Relaxed structures: AuCu3

Films of AuCu3 with (100) faces were cut to different thicknesses. Each has the bulk's composition, and bare surfaces. The in-plane lattice was held at the bulk's, and all atoms relaxed.

The (100) surface of AuCu3 (I4/mmm), 3.7 Å film, relaxed in r2SCAN:
8
Lattice="7.4651 0 0 0 3.7383 0 0 0 14.8586" pbc="T T F"
Au 0 1.869 6.404
Cu 1.899 0 6.6
Cu 5.566 0 6.6
Cu 3.733 1.869 6.633
Cu 0 0 8.226
Cu 1.834 1.869 8.258
Cu 5.632 1.869 8.258
Au 3.733 0 8.455

The (100) surface of AuCu3 (I4/mmm), 3.7 Å film, relaxed in PBEsol:
8
Lattice="7.4236 0 0 0 3.7171 0 0 0 14.8586" pbc="T T F"
Au 0 1.859 6.41
Cu 1.889 0 6.598
Cu 5.535 0 6.598
Cu 3.712 1.859 6.631
Cu 0 0 8.228
Cu 1.823 1.859 8.26
Cu 5.601 1.859 8.26
Au 3.712 0 8.448

The (100) surface of AuCu3 (I4/mmm), 5.6 Å film, relaxed in r2SCAN:
12
Lattice="7.4651 0 0 0 3.7383 0 0 0 16.7171" pbc="T T F"
Au 0 1.869 6.451
Cu 1.851 0 6.584
Cu 5.614 0 6.584
Cu 3.733 1.869 6.574
Cu 0 0 8.359
Au 3.733 0 8.359
Cu 1.842 1.869 8.359
Cu 5.623 1.869 8.359
Cu 1.851 0 10.133
Cu 5.614 0 10.133
Cu 3.733 1.869 10.143
Au 0 1.869 10.267

The (100) surface of AuCu3 (I4/mmm), 5.6 Å film, relaxed in PBEsol:
12
Lattice="7.4236 0 0 0 3.7171 0 0 0 16.7171" pbc="T T F"
Au 0 1.859 6.467
Cu 1.844 0 6.587
Cu 5.58 0 6.587
Cu 3.712 1.859 6.577
Cu 0 0 8.359
Au 3.712 0 8.359
Cu 1.834 1.859 8.359
Cu 5.589 1.859 8.359
Cu 1.844 0 10.13
Cu 5.58 0 10.13
Cu 3.712 1.859 10.14
Au 0 1.859 10.25

The (100) surface of AuCu3 (I4/mmm), 7.4 Å film, relaxed in r2SCAN:
16
Lattice="7.4651 0 0 0 3.7383 0 0 0 18.5757" pbc="T T F"
Au 0 1.869 6.43
Cu 1.868 0 6.573
Cu 5.597 0 6.573
Cu 3.733 1.869 6.576
Cu 0 0 8.319
Cu 1.855 1.869 8.336
Cu 5.61 1.869 8.336
Au 3.733 0 8.374
Cu 1.877 0 10.24
Cu 5.588 0 10.24
Au 0 1.869 10.202
Cu 3.733 1.869 10.256
Cu 0 0 12
Cu 1.864 1.869 12.003
Cu 5.601 1.869 12.003
Au 3.733 0 12.146

The (100) surface of AuCu3 (I4/mmm), 7.4 Å film, relaxed in PBEsol:
16
Lattice="7.4236 0 0 0 3.7171 0 0 0 18.5757" pbc="T T F"
Au 0 1.859 6.449
Cu 1.86 0 6.582
Cu 5.563 0 6.582
Cu 3.712 1.859 6.586
Cu 0 0 8.323
Cu 1.847 1.859 8.342
Cu 5.577 1.859 8.342
Au 3.712 0 8.381
Cu 1.865 0 10.234
Cu 5.559 0 10.234
Au 0 1.859 10.195
Cu 3.712 1.859 10.252
Cu 0 0 11.99
Cu 1.852 1.859 11.994
Cu 5.572 1.859 11.994
Au 3.712 0 12.127
